Trigonal Cd8S5Se2Te from first principles

Cd8S5Se2Te was derived from Zn8S5Se2Te (P3m1; itself made from ZnS by substitution) by replacing Zn by Cd.

Structure relaxed by HSE06 in the program VASP. Also run on that structure: rMS-RPBEl (VASP). Relaxed separately: r2SCAN (VASP) and the machine-learned potential PET-OMat-S.

Computing times, on virtual CPUs of a shared AMD EPYC server
Method | k-points | One run
HSE06 (VASP) | 4×4×1 | 5.6 min on 16 CPUs
r2SCAN (VASP) | 7×7×1 | 3 min on 8 CPUs
rMS-RPBEl (VASP) | 7×7×1 | 5.6 min on 2 CPUs
sX-LDA (VASP) | 4×4×1 | 9.6 min on 16 CPUs
PET-OMat-S | n/a | under 1 s on 1 CPU
One run is the wall time to compute the 16-atom cell from scratch, at fixed geometry with those k-points, plus any analysis of its bands, orbitals and charges, which differs between methods. Semilocal runs correct the energies, forces and stresses of HSE06 (VASP) for a coarse k-mesh, and a single run's time leaves them out.

Spin-orbit coupling is left out of the properties listed below, though the crystal holds Te. The formation energy's elemental references include the S8 molecule. rMS-RPBEl is a regularised meta-GGA “made simple”, meant for molecules on metals. rMS-RPBEl typically makes a semiconductor's gap 0.8 eV too narrow. The HSE06 k-mesh is coarse, which can put its gap about 0.05 eV off.

The crystal is trigonal (P3m1). Its primitive cell in POSCAR format:
Cd8S5Se2Te
1.0
-2.1324 3.6934 0
-2.1324 -3.6934 0
0 0 27.9399
S Cd Se Te
5 8 2 1
Direct
0.3333 0.6667 0.5846
0 0 0.978
0.6667 0.3333 0.2168
0.6667 0.3333 0.4652
0.3333 0.6667 0.0974
0.6667 0.3333 0.7583
0.6667 0.3333 0.1254
0.3333 0.6667 0.006
0 0 0.8867
0 0 0.2448
0.6667 0.3333 0.3739
0.3333 0.6667 0.4931
0 0 0.6129
0 0 0.3401
0.6667 0.3333 0.8529
0 0 0.7141

Method | Band gap (eV) | Formation energy (eV/atom) | Volume per atom (Å³) | Bulk modulus (GPa)
HSE06 | 0.61 | −0.704 | 27.51 | n/a
r2SCAN | 0.16 | −0.733 | 27.42 | n/a
PET-OMat-S | n/a | −0.598 | 28.22 | 48
rMS-RPBEl | 0.10 | n/a | n/a | n/a

In HSE06 the valence edge is mainly Te p; the conduction edge is mainly Cd s and S s.

At 0 K, PET-OMat-S finds no imaginary vibration in a supercell of 64 atoms.